Relaxed structures: MgHg5S2Te4

In MgHg5S2Te4, every Hg atom was replaced by Be or Zn. Each began in the structure of MgHg5S2Te4, and the atoms and the lattice relaxed within its symmetry.

MgHg5S2Te4 (P3m1), relaxed in vdW-DF2 (VASP):
{"group": "P3m1", "cell": {"a": 4.684, "c": 22.872}, "sites": [["Hg", "1a", 0, 0, 0.8125], ["Hg", "1b", "1/3", "2/3", 0.5165], ["Hg", "1b", "1/3", "2/3", 0.9929], ["Hg", "1c", "2/3", "1/3", 0.1731], ["Hg", "1c", "2/3", "1/3", 0.6638], ["Mg", "1a", 0, 0, 0.342], ["S", "1b", "1/3", "2/3", 0.6331], ["S", "1c", "2/3", "1/3", 0.7815], ["Te", "1a", 0, 0, 0.4665], ["Te", "1a", 0, 0, 0.943], ["Te", "1b", "1/3", "2/3", 0.1221], ["Te", "1c", "2/3", "1/3", 0.3029]]}

MgBe5S2Te4 (P3m1), relaxed in PBEsol (our DFT code):
{"group": "P3m1", "cell": {"a": 3.868, "c": 19.322}, "sites": [["Be", "1a", 0, 0, 0.813], ["Be", "1b", "1/3", "2/3", 0.5382], ["Be", "1b", "1/3", "2/3", 0.9825], ["Be", "1c", "2/3", "1/3", 0.1509], ["Be", "1c", "2/3", "1/3", 0.676], ["Mg", "1a", 0, 0, 0.3482], ["S", "1b", "1/3", "2/3", 0.6455], ["S", "1c", "2/3", "1/3", 0.7836], ["Te", "1a", 0, 0, 0.4918], ["Te", "1a", 0, 0, 0.9383], ["Te", "1b", "1/3", "2/3", 0.1072], ["Te", "1c", "2/3", "1/3", 0.2748]]}

MgBe5S2Te4 (P3m1), relaxed in vdW-DF2 (VASP):
{"group": "P3m1", "cell": {"a": 3.996, "c": 19.727}, "sites": [["Be", "1a", 0, 0, 0.8135], ["Be", "1b", "1/3", "2/3", 0.5372], ["Be", "1b", "1/3", "2/3", 0.9826], ["Be", "1c", "2/3", "1/3", 0.1522], ["Be", "1c", "2/3", "1/3", 0.6765], ["Mg", "1a", 0, 0, 0.3474], ["S", "1b", "1/3", "2/3", 0.6437], ["S", "1c", "2/3", "1/3", 0.7822], ["Te", "1a", 0, 0, 0.4904], ["Te", "1a", 0, 0, 0.9385], ["Te", "1b", "1/3", "2/3", 0.1084], ["Te", "1c", "2/3", "1/3", 0.2776]]}

MgZn5S2Te4 (P3m1), relaxed in PBEsol (our DFT code):
{"group": "P3m1", "cell": {"a": 4.158, "c": 20.568}, "sites": [["Mg", "1a", 0, 0, 0.3457], ["S", "1b", "1/3", "2/3", 0.6411], ["S", "1c", "2/3", "1/3", 0.7835], ["Te", "1a", 0, 0, 0.4808], ["Te", "1a", 0, 0, 0.9403], ["Te", "1b", "1/3", "2/3", 0.1134], ["Te", "1c", "2/3", "1/3", 0.2864], ["Zn", "1a", 0, 0, 0.8128], ["Zn", "1b", "1/3", "2/3", 0.5288], ["Zn", "1b", "1/3", "2/3", 0.9868], ["Zn", "1c", "2/3", "1/3", 0.1599], ["Zn", "1c", "2/3", "1/3", 0.6706]]}

MgZn5S2Te4 (P3m1), relaxed in vdW-DF2 (VASP):
{"group": "P3m1", "cell": {"a": 4.356, "c": 21.3}, "sites": [["Mg", "1a", 0, 0, 0.3443], ["S", "1b", "1/3", "2/3", 0.6383], ["S", "1c", "2/3", "1/3", 0.7823], ["Te", "1a", 0, 0, 0.4775], ["Te", "1a", 0, 0, 0.9415], ["Te", "1b", "1/3", "2/3", 0.1161], ["Te", "1c", "2/3", "1/3", 0.2911], ["Zn", "1a", 0, 0, 0.8132], ["Zn", "1b", "1/3", "2/3", 0.5253], ["Zn", "1b", "1/3", "2/3", 0.9879], ["Zn", "1c", "2/3", "1/3", 0.1629], ["Zn", "1c", "2/3", "1/3", 0.6696]]}

MgZn5S2Te4 (P3m1), relaxed in HSE06 (our DFT code):
{"group": "P3m1", "cell": {"a": 4.21, "c": 20.765}, "sites": [["Mg", "1a", 0, 0, 0.3451], ["S", "1b", "1/3", "2/3", 0.6399], ["S", "1c", "2/3", "1/3", 0.7831], ["Te", "1a", 0, 0, 0.4793], ["Te", "1a", 0, 0, 0.9409], ["Te", "1b", "1/3", "2/3", 0.1146], ["Te", "1c", "2/3", "1/3", 0.2882], ["Zn", "1a", 0, 0, 0.8132], ["Zn", "1b", "1/3", "2/3", 0.5272], ["Zn", "1b", "1/3", "2/3", 0.9874], ["Zn", "1c", "2/3", "1/3", 0.1611], ["Zn", "1c", "2/3", "1/3", 0.6702]]}
